Relaxed structures: TaVN2

Hydrostatic pressure was applied to TaVN2. The atoms and the lattice relaxed at each pressure.

TaVN2 (P-6), at 1.5 GPa, relaxed in PBE (VASP):
{"group": "P-6", "cell": {"a": 5.076, "c": 5.633}, "sites": [["N", "3j", 0.0084, 0.384, 0], ["N", "3k", 0.0085, 0.3997, 0.5], ["Ta", "1b", 0, 0, 0.5], ["Ta", "2i", "2/3", "1/3", 0.2476], ["V", "1a", 0, 0, 0], ["V", "2h", "1/3", "2/3", 0.2469]]}

TaVN2 (P-6), at 3 GPa, relaxed in PBE (VASP):
{"group": "P-6", "cell": {"a": 5.067, "c": 5.624}, "sites": [["N", "3j", 0.0086, 0.3843, 0], ["N", "3k", 0.0087, 0.4001, 0.5], ["Ta", "1b", 0, 0, 0.5], ["Ta", "2i", "2/3", "1/3", 0.2476], ["V", "1a", 0, 0, 0], ["V", "2h", "1/3", "2/3", 0.2469]]}

TaVN2 (P-6), at 4.5 GPa, relaxed in PBE (VASP):
{"group": "P-6", "cell": {"a": 5.058, "c": 5.615}, "sites": [["N", "3j", 0.0088, 0.3845, 0], ["N", "3k", 0.0089, 0.4005, 0.5], ["Ta", "1b", 0, 0, 0.5], ["Ta", "2i", "2/3", "1/3", 0.2476], ["V", "1a", 0, 0, 0], ["V", "2h", "1/3", "2/3", 0.2469]]}

TaVN2 (P-6), at 6 GPa, relaxed in PBE (VASP):
{"group": "P-6", "cell": {"a": 5.049, "c": 5.606}, "sites": [["N", "3j", 0.0091, 0.3847, 0], ["N", "3k", 0.0091, 0.4009, 0.5], ["Ta", "1b", 0, 0, 0.5], ["Ta", "2i", "2/3", "1/3", 0.2476], ["V", "1a", 0, 0, 0], ["V", "2h", "1/3", "2/3", 0.2469]]}
